Relaxed structures: Ga2Al3As5

Films of Ga2Al3As5 with (010) faces were cut to different thicknesses. Each has the bulk's composition, and bare surfaces. Indices refer to the conventional cell of the ordered crystal (Cm). On the cubic axes of the simpler crystal in which Al and Ga aren't told apart, (010) is of the type {110}. The in-plane lattice was held at the bulk's, and all atoms relaxed.

Ga2Al3As5 (Cm), relaxed in HSE06:
{"group": "Cm", "cell": {"a": 13.327, "b": 4.02, "c": 9.843, "beta": 119.52}, "sites": [["Al", "2a", 0.0999, 0.5, 0.4], ["Al", "2a", 0.2005, 0, 0.8001], ["Al", "2a", 0.3001, 0.5, 0.2002], ["As", "2a", 0.0004, 0, 0.7501], ["As", "2a", 0.1002, 0.5, 0.1503], ["As", "2a", 0.1996, 0, 0.5497], ["As", "2a", 0.2997, 0.5, 0.95], ["As", "2a", 0.3999, 0, 0.3497], ["Ga", "2a", 0.3999, 0, 0.6002], ["Ga", "2a", 0.4999, 0.5, 0.9998]]}

Ga2Al3As5 (Cm), relaxed in r2SCAN+D3(BJ):
{"group": "Cm", "cell": {"a": 13.245, "b": 3.995, "c": 9.782, "beta": 119.52}, "sites": [["Al", "2a", 0.0999, 0.5, 0.3998], ["Al", "2a", 0.2006, 0, 0.8001], ["Al", "2a", 0.3001, 0.5, 0.2004], ["As", "2a", 0.0003, 0, 0.7501], ["As", "2a", 0.0999, 0.5, 0.1498], ["As", "2a", 0.1997, 0, 0.5496], ["As", "2a", 0.2999, 0.5, 0.9502], ["As", "2a", 0.3999, 0, 0.3502], ["Ga", "2a", 0.3999, 0, 0.6004], ["Ga", "2a", 0.4997, 0.5, 0.9994]]}

The (010) surface of Ga2Al3As5 (Cm), 4.0 Å film, relaxed in HSE06:
20
Lattice="12.0461 0.0014 0 -2.6724 9.4715 0 0 0 15.0054" pbc="T T F"
As 8.233 1.341 6.266
As 2.894 3.244 6.266
As 9.574 5.143 6.267
As 4.225 7.033 6.283
As -1.115 8.919 6.269
Al 3.133 1.028 7.239
Ga 9.827 2.916 7.22
Ga 4.494 4.805 7.232
Al -0.879 6.701 7.239
Al 5.815 8.603 7.252
Ga 11.853 0.07 7.774
Al 6.48 1.966 7.766
Al 1.129 3.867 7.754
Al 7.82 5.764 7.767
Ga 2.467 7.651 7.786
As 4.888 0.407 8.739
As -0.462 2.296 8.722
As 6.244 4.184 8.736
As 0.873 6.076 8.739
As 7.58 7.981 8.74

The (010) surface of Ga2Al3As5 (Cm), 4.0 Å film, relaxed in PBEsol:
20
Lattice="12.0206 0.0001 0 -2.6677 9.4488 0 0 0 15.0054" pbc="T T F"
As 8.222 1.336 6.249
As 2.902 3.238 6.252
As 9.561 5.123 6.254
As 4.218 7.01 6.285
As -1.112 8.896 6.255
Ga 9.799 2.907 7.229
Al 3.118 1.028 7.258
Ga 4.481 4.794 7.251
Al -0.887 6.687 7.26
Al 5.796 8.588 7.276
Al 6.458 1.963 7.745
Al 1.119 3.863 7.73
Al 7.794 5.752 7.748
Ga 11.825 0.069 7.754
Ga 2.455 7.631 7.777
As -0.458 2.286 8.721
As 4.884 0.398 8.751
As 6.232 4.172 8.751
As 0.878 6.06 8.756
As 7.578 7.962 8.753

The (010) surface of Ga2Al3As5 (Cm), 4.0 Å film, relaxed in r2SCAN:
20
Lattice="12.0344 -0.0026 0 -2.6729 9.4549 0 0 0 15.0054" pbc="T T F"
As 8.226 1.337 6.272
As 2.893 3.24 6.272
As 9.563 5.127 6.276
As 4.216 7.017 6.295
As -1.122 8.904 6.276
Al 3.13 1.024 7.236
Ga 9.817 2.905 7.217
Ga 4.487 4.795 7.233
Al -0.88 6.689 7.238
Al 5.808 8.587 7.252
Ga 11.841 0.067 7.773
Al 6.474 1.96 7.767
Al 1.128 3.861 7.754
Al 7.811 5.75 7.77
Ga 2.463 7.634 7.788
As 4.883 0.401 8.729
As -0.464 2.291 8.711
As 6.232 4.175 8.729
As 0.872 6.066 8.734
As 7.573 7.967 8.733

The (010) surface of Ga2Al3As5 (Cm), 4.0 Å film, relaxed in r2SCAN+D3(BJ):
20
Lattice="11.9792 -0.0017 0 -2.6599 9.4113 0 0 0 15.0054" pbc="T T F"
As 8.187 1.332 6.26
As 2.878 3.226 6.26
As 9.518 5.105 6.265
As 4.196 6.986 6.283
As -1.118 8.864 6.264
Al 3.117 1.019 7.233
Ga 9.774 2.892 7.216
Ga 4.469 4.773 7.231
Al -0.874 6.658 7.237
Al 5.784 8.547 7.25
Ga 11.789 0.066 7.775
Al 6.446 1.951 7.769
Al 1.125 3.842 7.756
Al 7.776 5.724 7.772
Ga 2.454 7.598 7.79
As 4.858 0.4 8.741
As -0.463 2.281 8.722
As 6.202 4.157 8.741
As 0.867 6.039 8.745
As 7.538 7.931 8.745

The (010) surface of Ga2Al3As5 (Cm), 6.0 Å film, relaxed in HSE06:
30
Lattice="12.0461 0.0014 0 -2.6724 9.4715 0 0 0 17.0109" pbc="T T F"
As 8.012 1.426 6.28
As 2.664 3.319 6.28
As 9.36 5.219 6.281
As 4.001 7.112 6.268
As -1.349 8.999 6.264
Al 3.137 1.015 6.879
Ga 9.836 2.914 6.878
Ga 4.491 4.808 6.87
Al -0.863 6.705 6.881
Al 5.825 8.598 6.884
As 4.87 0.41 8.505
Al 6.927 1.809 8.505
As -0.469 2.299 8.505
Al 1.584 3.697 8.505
As 6.225 4.196 8.505
Al 8.276 5.603 8.505
As 0.864 6.084 8.505
Ga 2.92 7.497 8.505
As 7.557 7.982 8.505
Ga -2.426 9.387 8.505
Al 3.137 1.015 10.131
Ga 9.836 2.914 10.133
Ga 4.491 4.808 10.141
Al -0.863 6.705 10.13
Al 5.825 8.598 10.127
As 8.012 1.426 10.73
As 2.664 3.319 10.731
As 9.36 5.219 10.73
As 4.001 7.112 10.743
As -1.349 8.999 10.747

The (010) surface of Ga2Al3As5 (Cm), 6.0 Å film, relaxed in PBEsol:
30
Lattice="12.0206 0.0001 0 -2.6677 9.4488 0 0 0 17.0109" pbc="T T F"
As 7.991 1.43 6.271
As 2.655 3.317 6.27
As 9.333 5.201 6.271
As 3.979 7.094 6.265
As -1.366 8.985 6.258
Al 3.122 1.013 6.899
Ga 9.811 2.907 6.897
Ga 4.474 4.799 6.888
Al -0.871 6.693 6.899
Al 5.803 8.579 6.903
As 4.876 0.399 8.505
Al 6.934 1.799 8.505
As -0.457 2.29 8.505
Al 1.604 3.681 8.505
As 6.215 4.184 8.505
Al 8.278 5.578 8.505
As 0.875 6.067 8.505
Ga 2.933 7.469 8.505
As 7.557 7.958 8.505
Ga -2.404 9.36 8.505
Al 3.122 1.013 10.112
Ga 9.811 2.907 10.113
Ga 4.474 4.799 10.123
Al -0.871 6.693 10.112
Al 5.803 8.579 10.108
As 7.991 1.43 10.74
As 2.655 3.317 10.741
As 9.333 5.201 10.74
As 3.979 7.094 10.746
As -1.366 8.985 10.753

The (010) surface of Ga2Al3As5 (Cm), 6.0 Å film, relaxed in r2SCAN:
30
Lattice="12.0344 -0.0026 0 -2.6729 9.4549 0 0 0 17.0109" pbc="T T F"
As 8.008 1.423 6.284
As 2.665 3.315 6.283
As 9.352 5.2 6.285
As 3.994 7.096 6.274
As -1.353 8.984 6.268
Al 3.135 1.011 6.873
Ga 9.825 2.904 6.881
Ga 4.483 4.799 6.873
Al -0.863 6.691 6.875
Al 5.819 8.58 6.879
As 4.862 0.406 8.505
Al 6.916 1.805 8.505
As -0.47 2.295 8.505
Al 1.58 3.693 8.505
As 6.212 4.188 8.505
Al 8.263 5.59 8.505
As 0.858 6.075 8.505
Ga 2.913 7.481 8.505
As 7.546 7.967 8.505
Ga -2.429 9.371 8.505
Al 3.135 1.011 10.137
Ga 9.825 2.904 10.13
Ga 4.483 4.799 10.138
Al -0.863 6.691 10.136
Al 5.819 8.58 10.132
As 8.008 1.423 10.727
As 2.665 3.315 10.728
As 9.352 5.2 10.726
As 3.994 7.096 10.737
As -1.353 8.984 10.743

The (010) surface of Ga2Al3As5 (Cm), 6.0 Å film, relaxed in r2SCAN+D3(BJ):
30
Lattice="11.9792 -0.0017 0 -2.6599 9.4113 0 0 0 17.0109" pbc="T T F"
As 7.966 1.419 6.281
As 2.648 3.302 6.28
As 9.305 5.179 6.281
As 3.971 7.066 6.27
As -1.352 8.945 6.265
Al 3.123 1.006 6.871
Ga 9.783 2.89 6.879
Ga 4.465 4.777 6.87
Al -0.856 6.66 6.872
Al 5.795 8.54 6.877
As 4.84 0.404 8.505
Al 6.889 1.796 8.505
As -0.468 2.284 8.505
Al 1.578 3.674 8.505
As 6.184 4.17 8.505
Al 8.231 5.563 8.505
As 0.856 6.048 8.505
Ga 2.906 7.445 8.505
As 7.512 7.93 8.505
Ga -2.412 9.326 8.505
Al 3.123 1.006 10.14
Ga 9.783 2.89 10.132
Ga 4.465 4.777 10.141
Al -0.856 6.66 10.138
Al 5.795 8.54 10.134
As 7.966 1.419 10.73
As 2.648 3.302 10.731
As 9.305 5.179 10.73
As 3.971 7.066 10.741
As -1.352 8.945 10.746

The (010) surface of Ga2Al3As5 (Cm), 8.0 Å film, relaxed in HSE06:
40
Lattice="12.0461 0.0014 0 -2.6724 9.4715 0 0 0 19.0163" pbc="T T F"
As 8.017 1.424 6.249
As -1.355 9.002 6.248
As 2.668 3.321 6.25
As 9.36 5.218 6.255
As 3.995 7.111 6.256
Al 3.072 1.039 6.986
Ga 9.782 2.932 6.975
Ga 4.437 4.827 6.971
Al -0.931 6.729 6.988
Al 5.759 8.62 6.991
Al 6.841 1.84 8.371
Al 1.494 3.737 8.371
Al 8.184 5.633 8.375
Ga 2.818 7.529 8.388
Ga -2.531 9.421 8.382
As 4.814 0.435 8.559
As -0.528 2.325 8.555
As 6.168 4.213 8.556
As 0.799 6.104 8.566
As 7.494 8 8.564
As 8.158 1.369 10.451
As 2.807 3.264 10.452
As 9.501 5.172 10.457
As 4.159 7.062 10.461
As -1.192 8.948 10.46
Al 3.497 0.897 10.641
Ga 10.177 2.794 10.628
Ga 4.829 4.686 10.634
Al -0.518 6.575 10.645
Al 6.181 8.474 10.646
Ga 11.796 0.092 12.045
Al 6.428 1.994 12.028
Al 1.072 3.884 12.025
Al 7.759 5.775 12.03
Ga 2.422 7.668 12.041
As 4.673 0.481 12.761
As 11.354 2.376 12.761
As 6.004 4.267 12.769
As 0.658 6.159 12.767
As 7.355 8.057 12.766

The (010) surface of Ga2Al3As5 (Cm), 8.0 Å film, relaxed in PBEsol:
40
Lattice="12.0206 0.0001 0 -2.6677 9.4488 0 0 0 19.0163" pbc="T T F"
As 8 1.426 6.239
As 2.664 3.318 6.241
As 9.336 5.199 6.248
As -1.371 8.987 6.246
As 3.973 7.093 6.26
Al 3.052 1.039 7.015
Ga 9.754 2.926 6.998
Ga 4.418 4.819 6.995
Al -0.944 6.719 7.019
Al 5.732 8.603 7.022
Al 6.837 1.834 8.367
Al 1.504 3.726 8.368
Al 8.177 5.611 8.375
Ga 2.82 7.505 8.396
Ga -2.521 9.398 8.386
As 4.814 0.426 8.564
As -0.521 2.317 8.559
As 6.156 4.202 8.564
As 0.806 6.088 8.575
As 7.488 7.977 8.572
As 8.15 1.364 10.441
As 2.812 3.252 10.445
As 9.491 5.151 10.452
As 4.156 7.042 10.457
As -1.189 8.927 10.452
Al 3.501 0.887 10.641
Ga 10.164 2.781 10.62
Ga 4.823 4.674 10.631
Al -0.507 6.558 10.649
Al 6.18 8.45 10.648
Ga 11.762 0.095 12.021
Al 6.401 1.995 11.998
Al 1.056 3.879 11.994
Al 7.728 5.763 12.001
Ga 2.41 7.65 12.019
As 4.66 0.474 12.769
As 11.317 2.369 12.756
As 5.973 4.262 12.77
As 0.656 6.15 12.777
As 7.34 8.042 12.775

The (010) surface of Ga2Al3As5 (Cm), 8.0 Å film, relaxed in r2SCAN:
40
Lattice="12.0344 -0.0026 0 -2.6729 9.4549 0 0 0 19.0163" pbc="T T F"
As 8.012 1.422 6.256
As 2.668 3.316 6.259
As 9.352 5.199 6.264
As 3.985 7.096 6.268
As -1.363 8.988 6.257
Al 3.073 1.033 6.975
Ga 9.774 2.921 6.974
Ga 4.43 4.819 6.971
Al -0.928 6.716 6.978
Al 5.755 8.601 6.982
Al 6.832 1.835 8.374
Al 1.491 3.733 8.375
Al 8.173 5.62 8.38
Ga 2.812 7.513 8.397
Ga -2.533 9.405 8.389
As 4.807 0.43 8.552
As -0.529 2.32 8.551
As 6.156 4.205 8.551
As 0.794 6.095 8.561
As 7.483 7.985 8.558
As 8.148 1.367 10.455
As 2.802 3.259 10.458
As 9.487 5.157 10.464
As 4.152 7.046 10.466
As -1.197 8.933 10.465
Al 3.492 0.894 10.636
Ga 10.166 2.784 10.62
Ga 4.821 4.676 10.627
Al -0.522 6.564 10.642
Al 6.172 8.459 10.641
Ga 11.784 0.09 12.045
Al 6.426 1.987 12.039
Al 1.075 3.875 12.035
Al 7.754 5.76 12.041
Ga 2.42 7.65 12.042
As 11.339 2.367 12.748
As 4.671 0.473 12.752
As 5.991 4.259 12.76
As 0.658 6.15 12.76
As 7.349 8.043 12.758

The (010) surface of Ga2Al3As5 (Cm), 8.0 Å film, relaxed in r2SCAN+D3(BJ):
40
Lattice="11.9792 -0.0017 0 -2.6599 9.4113 0 0 0 19.0163" pbc="T T F"
As 7.972 1.417 6.253
As 2.653 3.303 6.255
As 9.305 5.177 6.261
As 3.963 7.065 6.265
As -1.361 8.949 6.253
Al 3.059 1.028 6.977
Ga 9.73 2.908 6.977
Ga 4.411 4.797 6.974
Al -0.922 6.685 6.98
Al 5.73 8.562 6.984
Al 6.803 1.826 8.373
Al 1.488 3.715 8.374
Al 8.139 5.594 8.379
Ga 2.803 7.478 8.396
Ga -2.518 9.361 8.388
As 4.785 0.429 8.558
As -0.526 2.31 8.556
As 6.128 4.186 8.557
As 0.791 6.068 8.566
As 7.449 7.949 8.564
As 8.11 1.361 10.45
As 2.79 3.244 10.453
As 9.444 5.133 10.459
As 4.134 7.014 10.46
As -1.191 8.893 10.459
Al 3.48 0.889 10.637
Ga 10.122 2.771 10.62
Ga 4.802 4.654 10.628
Al -0.516 6.532 10.644
Al 6.148 8.42 10.642
Ga 11.731 0.09 12.042
Al 6.397 1.979 12.037
Al 1.071 3.857 12.033
Al 7.719 5.733 12.039
Ga 2.411 7.614 12.039
As 4.645 0.472 12.755
As 11.282 2.359 12.752
As 5.959 4.242 12.763
As 0.652 6.124 12.764
As 7.312 8.008 12.761
